Relaxed structures: Pd

Films of Pd with (10-10) faces were cut to different thicknesses. Each has the bulk's composition, and bare surfaces. The in-plane lattice was held at the bulk's, and all atoms relaxed.

The (10-10) surface of Pd (P63/mmc), 7.1 Å film, relaxed in PBEsol:
6
Lattice="2.7192 0 0 0 4.5655 0 0 0 18.4933" pbc="T T F"
Pd 0 1.141 6.925
Pd 1.36 3.424 6.925
Pd 1.36 1.141 9.247
Pd 0 3.424 9.247
Pd 0 1.141 11.569
Pd 1.36 3.424 11.569

The (10-10) surface of Pd (P63/mmc), 7.1 Å film, relaxed in r2SCAN:
6
Lattice="2.7409 0 0 0 4.6125 0 0 0 18.4933" pbc="T T F"
Pd 0 1.153 6.903
Pd 1.37 3.459 6.903
Pd 1.37 1.153 9.247
Pd 0 3.459 9.247
Pd 0 1.153 11.591
Pd 1.37 3.459 11.591

The (10-10) surface of Pd (P63/mmc), 9.4 Å film, relaxed in PBEsol:
8
Lattice="2.7192 0 0 0 4.5655 0 0 0 20.8476" pbc="T T F"
Pd 0 1.141 6.947
Pd 1.36 3.424 6.949
Pd 1.36 1.141 9.27
Pd 0 3.424 9.272
Pd 0 1.141 11.575
Pd 1.36 3.424 11.578
Pd 1.36 1.141 13.898
Pd 0 3.424 13.9

The (10-10) surface of Pd (P63/mmc), 9.4 Å film, relaxed in r2SCAN:
8
Lattice="2.7409 0 0 0 4.6125 0 0 0 20.8476" pbc="T T F"
Pd 0 1.153 6.915
Pd 1.37 3.459 6.914
Pd 1.37 1.153 9.262
Pd 0 3.459 9.261
Pd 0 1.153 11.587
Pd 1.37 3.459 11.586
Pd 1.37 1.153 13.933
Pd 0 3.459 13.933

The (10-10) surface of Pd (P63/mmc), 11.8 Å film, relaxed in PBEsol:
10
Lattice="2.7192 0 0 0 4.5655 0 0 0 23.2019" pbc="T T F"
Pd 1.36 3.424 6.74
Pd 0 1.141 7.143
Pd 0 3.424 9.047
Pd 1.36 1.141 9.516
Pd 1.36 3.424 11.35
Pd 0 1.141 11.852
Pd 0 3.424 13.686
Pd 1.36 1.141 14.155
Pd 1.36 3.424 16.058
Pd 0 1.141 16.462

The (10-10) surface of Pd (P63/mmc), 11.8 Å film, relaxed in r2SCAN (doubtful):
10
Lattice="2.7409 0 0 0 4.6125 0 0 0 23.2019" pbc="T T F"
Pd 0 1.153 6.92
Pd 1.37 3.459 6.922
Pd 1.37 1.153 9.268
Pd 0 3.459 9.27
Pd 0 1.153 11.6
Pd 1.37 3.459 11.602
Pd 1.37 1.153 13.932
Pd 0 3.459 13.934
Pd 0 1.153 16.28
Pd 1.37 3.459 16.282

The (10-10) surface of Pd (P63/mmc), 14.1 Å film, relaxed in PBEsol:
12
Lattice="2.7192 0 0 0 4.5655 0 0 0 25.5562" pbc="T T F"
Pd 1.36 3.424 6.688
Pd 0 1.141 7.179
Pd 0 3.424 8.987
Pd 1.36 1.141 9.579
Pd 1.36 3.424 11.29
Pd 0 1.141 11.934
Pd 0 3.424 13.622
Pd 1.36 1.141 14.267
Pd 1.36 3.424 15.977
Pd 0 1.141 16.569
Pd 0 3.424 18.378
Pd 1.36 1.141 18.868

The (10-10) surface of Pd (P63/mmc), 14.1 Å film, relaxed in r2SCAN:
12
Lattice="2.7409 0 0 0 4.6125 0 0 0 25.5562" pbc="T T F"
Pd 1.37 3.459 6.823
Pd 0 1.153 7.01
Pd 0 3.459 9.164
Pd 1.37 1.153 9.377
Pd 1.37 3.459 11.491
Pd 0 1.153 11.723
Pd 0 3.459 13.833
Pd 1.37 1.153 14.066
Pd 1.37 3.459 16.179
Pd 0 1.153 16.392
Pd 0 3.459 18.546
Pd 1.37 1.153 18.733
